Relaxed structures: PdNi2

Hydrostatic pressure was applied to PdNi2. The atoms and the lattice relaxed at each pressure.

PdNi2 (P63/mmc), spin-polarized, unstable to distortion according to a learned potential, relaxed in PBEsol (VASP):
{"group": "P6_3/mmc", "cell": {"a": 4.129, "c": 4.937}, "sites": [["Ni", "2a", 0, 0, 0], ["Ni", "2c", "1/3", "2/3", 0.25], ["Pd", "2d", "1/3", "2/3", 0.75]]}

PdNi2 (P63/mmc), at 2.5 GPa, spin-polarized, relaxed in PBEsol (VASP):
{"group": "P6_3/mmc", "cell": {"a": 4.113, "c": 4.914}, "sites": [["Ni", "2a", 0, 0, 0], ["Ni", "2c", "1/3", "2/3", 0.25], ["Pd", "2d", "1/3", "2/3", 0.75]]}

PdNi2 (P63/mmc), at 5 GPa, spin-polarized, relaxed in PBEsol (VASP):
{"group": "P6_3/mmc", "cell": {"a": 4.098, "c": 4.892}, "sites": [["Ni", "2a", 0, 0, 0], ["Ni", "2c", "1/3", "2/3", 0.25], ["Pd", "2d", "1/3", "2/3", 0.75]]}

PdNi2 (P63/mmc), at 7.5 GPa, spin-polarized, relaxed in PBEsol (VASP):
{"group": "P6_3/mmc", "cell": {"a": 4.084, "c": 4.872}, "sites": [["Ni", "2a", 0, 0, 0], ["Ni", "2c", "1/3", "2/3", 0.25], ["Pd", "2d", "1/3", "2/3", 0.75]]}
